Relaxed structures: Pd3Se

Films of Pd3Se with (100) faces were cut to different thicknesses. Each has the bulk's composition, and bare surfaces. The in-plane lattice was held at the bulk's, and all atoms relaxed.

Pd3Se (Cmcm), relaxed in PBEsol:
{"group": "Cmcm", "cell": {"a": 7.694, "b": 5.617, "c": 5.876}, "sites": [["Pd", "4a", 0, 0, 0], ["Pd", "8g", 0.2001, 0.323, 0.25], ["Se", "4c", 0, 0.3378, 0.75]]}

The (100) surface of Pd3Se (Cmcm), 3.8 Å film, relaxed in r2SCAN:
8
Lattice="6.2157 0 0 0 5.5874 0 0 0 16.0786" pbc="T T F"
Pd 1.554 0.915 6.653
Pd 4.662 4.672 6.653
Se 4.662 0.993 8.039
Pd 0 2.794 8.039
Pd 3.108 2.794 8.039
Se 1.554 4.594 8.039
Pd 1.554 0.915 9.425
Pd 4.662 4.672 9.425

The (100) surface of Pd3Se (Cmcm), 3.8 Å film, relaxed in PBEsol:
8
Lattice="5.8763 0 0 0 5.618 0 0 0 16.0786" pbc="T T F"
Pd 1.469 0.9 6.649
Pd 4.407 4.718 6.649
Se 4.407 0.969 8.039
Pd 0 2.809 8.039
Pd 2.938 2.809 8.039
Se 1.469 4.649 8.039
Pd 1.469 0.9 9.429
Pd 4.407 4.718 9.429

The (100) surface of Pd3Se (Cmcm), 7.7 Å film, relaxed in r2SCAN:
16
Lattice="6.2157 0 0 0 5.5874 0 0 0 19.9249" pbc="T T F"
Pd 1.554 1.01 6.75
Pd 4.662 4.578 6.75
Se 4.662 0.982 8.013
Se 1.554 4.606 8.013
Pd 0 2.794 8.082
Pd 3.108 2.794 8.082
Pd 1.554 0.937 9.579
Pd 4.662 4.65 9.579
Pd 4.662 1.856 10.346
Pd 1.554 3.731 10.346
Pd 0 0 11.843
Pd 3.108 0 11.843
Se 1.554 1.812 11.912
Se 4.662 3.776 11.912
Pd 4.662 1.784 13.175
Pd 1.554 3.804 13.175

The (100) surface of Pd3Se (Cmcm), 7.7 Å film, relaxed in PBEsol:
16
Lattice="5.8763 0 0 0 5.618 0 0 0 19.9249" pbc="T T F"
Pd 1.469 0.96 6.706
Pd 4.407 4.658 6.706
Se 4.407 0.948 8.03
Pd 0 2.809 8.038
Pd 2.938 2.809 8.038
Se 1.469 4.67 8.03
Pd 1.469 0.959 9.587
Pd 4.407 4.659 9.587
Pd 4.407 1.85 10.338
Pd 1.469 3.768 10.338
Pd 0 0 11.887
Pd 2.938 0 11.887
Se 1.469 1.861 11.895
Se 4.407 3.757 11.895
Pd 4.407 1.849 13.219
Pd 1.469 3.769 13.219

The (100) surface of Pd3Se (Cmcm), 11.5 Å film, relaxed in r2SCAN:
24
Lattice="6.2157 0 0 0 5.5874 0 0 0 23.7711" pbc="T T F"
Pd 1.554 0.991 6.737
Pd 4.662 4.597 6.737
Se 4.662 0.982 8.029
Pd 0 2.794 8.05
Pd 3.108 2.794 8.05
Se 1.554 4.606 8.029
Pd 1.554 0.966 9.57
Pd 4.662 4.622 9.57
Pd 4.662 1.823 10.358
Pd 1.554 3.764 10.358
Pd 0 0 11.886
Pd 3.108 0 11.886
Se 1.554 1.85 11.886
Se 4.662 3.738 11.886
Pd 4.662 1.823 13.413
Pd 1.554 3.764 13.413
Pd 1.554 0.966 14.201
Pd 4.662 4.622 14.201
Se 4.662 0.982 15.742
Pd 0 2.794 15.721
Pd 3.108 2.794 15.721
Se 1.554 4.606 15.742
Pd 1.554 0.991 17.034
Pd 4.662 4.597 17.034

The (100) surface of Pd3Se (Cmcm), 11.5 Å film, relaxed in PBEsol:
24
Lattice="5.8763 0 0 0 5.618 0 0 0 23.7711" pbc="T T F"
Pd 1.469 0.958 6.702
Pd 4.407 4.66 6.702
Se 4.407 0.948 8.028
Pd 0 2.809 8.026
Pd 2.938 2.809 8.026
Se 1.469 4.67 8.028
Pd 1.469 0.973 9.579
Pd 4.407 4.645 9.579
Pd 4.407 1.83 10.338
Pd 1.469 3.788 10.338
Pd 0 0 11.886
Pd 2.938 0 11.886
Se 1.469 1.902 11.886
Se 4.407 3.716 11.886
Pd 4.407 1.83 13.433
Pd 1.469 3.788 13.433
Pd 1.469 0.973 14.192
Pd 4.407 4.645 14.192
Se 4.407 0.948 15.743
Pd 0 2.809 15.745
Pd 2.938 2.809 15.745
Se 1.469 4.67 15.743
Pd 1.469 0.958 17.069
Pd 4.407 4.66 17.069
